Relaxed structures: In4SiO8

In In4SiO8 at 1.5 GPa, every In atom was replaced by Al, Sc or Ga. Each began in the structure of In4SiO8, and the atoms and the lattice relaxed at 1.5 GPa within its symmetry.

In4SiO8 (C2/m), at 1.5 GPa, relaxed in PBEsol (VASP):
{"group": "C2/m", "cell": {"a": 12.969, "b": 3.165, "c": 10.046, "beta": 126.91}, "sites": [["In", "4i", 0.0433, 0.5, 0.7474], ["In", "4i", 0.2472, 0, 0.6476], ["O", "4i", 0.0786, 0.5, 0.9763], ["O", "4i", 0.1152, 0, 0.2105], ["O", "4i", 0.1305, 0, 0.726], ["O", "4i", 0.1458, 0.5, 0.4696], ["Si", "2a", 0, 0, 0]]}

Al4SiO8 (C2/m), at 1.5 GPa, relaxed in r2SCAN (VASP):
{"group": "C2/m", "cell": {"a": 11.716, "b": 2.85, "c": 9.017, "beta": 125.54}, "sites": [["Al", "4i", 0.0397, 0.5, 0.7204], ["Al", "4i", 0.2416, 0, 0.6392], ["O", "4i", 0.0587, 0.5, 0.9284], ["O", "4i", 0.1122, 0, 0.6975], ["O", "4i", 0.144, 0.5, 0.4606], ["O", "4i", 0.1573, 0, 0.2124], ["Si", "2a", 0, 0, 0]]}

Al4SiO8 (C2/m), at 1.5 GPa, relaxed in PBEsol (VASP):
{"group": "C2/m", "cell": {"a": 11.73, "b": 2.86, "c": 9.037, "beta": 125.37}, "sites": [["Al", "4i", 0.039, 0.5, 0.72], ["Al", "4i", 0.2418, 0, 0.6394], ["O", "4i", 0.0596, 0.5, 0.9296], ["O", "4i", 0.1124, 0, 0.6978], ["O", "4i", 0.1444, 0.5, 0.4615], ["O", "4i", 0.1568, 0, 0.2129], ["Si", "2a", 0, 0, 0]]}

Sc4SiO8 (C2/m), at 1.5 GPa, relaxed in r2SCAN (VASP):
{"group": "C2/m", "cell": {"a": 12.643, "b": 3.072, "c": 9.423, "beta": 126.59}, "sites": [["O", "4i", 0.0868, 0, 0.2216], ["O", "4i", 0.1002, 0.5, 0.0148], ["O", "4i", 0.1219, 0, 0.7287], ["O", "4i", 0.1547, 0.5, 0.4971], ["Sc", "4i", 0.0309, 0.5, 0.7425], ["Sc", "4i", 0.2487, 0.5, 0.3334], ["Si", "2a", 0, 0, 0]]}

Sc4SiO8 (C2/m), at 1.5 GPa, relaxed in PBEsol (VASP):
{"group": "C2/m", "cell": {"a": 12.572, "b": 3.058, "c": 9.387, "beta": 126.51}, "sites": [["O", "4i", 0.0878, 0, 0.2236], ["O", "4i", 0.1008, 0.5, 0.0145], ["O", "4i", 0.122, 0, 0.7287], ["O", "4i", 0.1546, 0.5, 0.497], ["Sc", "4i", 0.0306, 0.5, 0.7418], ["Sc", "4i", 0.2488, 0.5, 0.3338], ["Si", "2a", 0, 0, 0]]}

Ga4SiO8 (C2/m), at 1.5 GPa, relaxed in r2SCAN (VASP):
{"group": "C2/m", "cell": {"a": 12.261, "b": 2.946, "c": 9.312, "beta": 126.19}, "sites": [["Ga", "4i", 0.0395, 0.5, 0.7236], ["Ga", "4i", 0.2436, 0, 0.6431], ["O", "4i", 0.0566, 0.5, 0.9336], ["O", "4i", 0.1165, 0, 0.7036], ["O", "4i", 0.1455, 0.5, 0.4631], ["O", "4i", 0.1513, 0, 0.2071], ["Si", "2a", 0, 0, 0]]}

Ga4SiO8 (C2/m), at 1.5 GPa, relaxed in PBEsol (VASP):
{"group": "C2/m", "cell": {"a": 12.254, "b": 2.948, "c": 9.306, "beta": 126.07}, "sites": [["Ga", "4i", 0.0392, 0.5, 0.7232], ["Ga", "4i", 0.2435, 0, 0.6431], ["O", "4i", 0.0569, 0.5, 0.9338], ["O", "4i", 0.1163, 0, 0.7042], ["O", "4i", 0.1455, 0.5, 0.4634], ["O", "4i", 0.1519, 0, 0.2078], ["Si", "2a", 0, 0, 0]]}
